Relaxed structures: PtNi3Ge2Si2

Biaxial strain was applied to PtNi3Ge2Si2 in the (001) plane. Positive strain is tensile. Indices refer to the conventional cell of the ordered crystal (Pm). The atoms and the rest of the lattice relaxed, so that the only stress is the imposed one.

PtNi3Ge2Si2 (Pm), +1.5% biaxial strain in the (001) plane, relaxed in PBEsol (VASP):
{"group": "Pm", "cell": {"a": 5.4, "b": 3.508, "c": 5.679, "beta": 90.31}, "sites": [["Ge", "1a", 0.6923, 0, 0.1018], ["Ge", "1b", 0.8305, 0.5, 0.581], ["Ni", "1a", 0.0117, 0, 0.8184], ["Ni", "1b", 0.003, 0.5, 0.1892], ["Ni", "1b", 0.4826, 0.5, 0.306], ["Pt", "1a", 0.4917, 0, 0.6867], ["Si", "1a", 0.1802, 0, 0.3938], ["Si", "1b", 0.308, 0.5, 0.9231]]}

PtNi3Ge2Si2 (Pm), +3% biaxial strain in the (001) plane, relaxed in PBEsol (VASP):
{"group": "Pm", "cell": {"a": 5.48, "b": 3.56, "c": 5.586, "beta": 90.25}, "sites": [["Ge", "1a", 0.6935, 0, 0.105], ["Ge", "1b", 0.8286, 0.5, 0.5849], ["Ni", "1a", 0.0131, 0, 0.8186], ["Ni", "1b", 0.0044, 0.5, 0.1881], ["Ni", "1b", 0.4823, 0.5, 0.306], ["Pt", "1a", 0.4908, 0, 0.6855], ["Si", "1a", 0.1783, 0, 0.3919], ["Si", "1b", 0.309, 0.5, 0.9199]]}

PtNi3Ge2Si2 (Pm), +4.5% biaxial strain in the (001) plane, relaxed in PBEsol (VASP):
{"group": "Pm", "cell": {"a": 5.49, "b": 3.611, "c": 5.56, "beta": 90.23}, "sites": [["Ge", "1a", 0.1086, 0, 0.6952], ["Ge", "1b", 0.5891, 0.5, 0.8268], ["Ni", "1a", 0.8187, 0, 0.0147], ["Ni", "1b", 0.1869, 0.5, 0.006], ["Ni", "1b", 0.306, 0.5, 0.4821], ["Pt", "1a", 0.6848, 0, 0.4894], ["Si", "1a", 0.3896, 0, 0.1763], ["Si", "1b", 0.9164, 0.5, 0.3095]]}

PtNi3Ge2Si2 (Pm), +4.5% biaxial strain in the (001) plane, other dimensions held, relaxed in PBEsol (VASP):
{"group": "Pm", "cell": {"a": 5.56, "b": 3.611, "c": 5.774, "beta": 90.41}, "sites": [["Ge", "1a", 0.6969, 0, 0.1016], ["Ge", "1b", 0.8233, 0.5, 0.5819], ["Ni", "1a", 0.0091, 0, 0.8159], ["Ni", "1b", 0.0104, 0.5, 0.193], ["Ni", "1b", 0.4845, 0.5, 0.3029], ["Pt", "1a", 0.4856, 0, 0.6895], ["Si", "1a", 0.1839, 0, 0.3944], ["Si", "1b", 0.3063, 0.5, 0.9206]]}
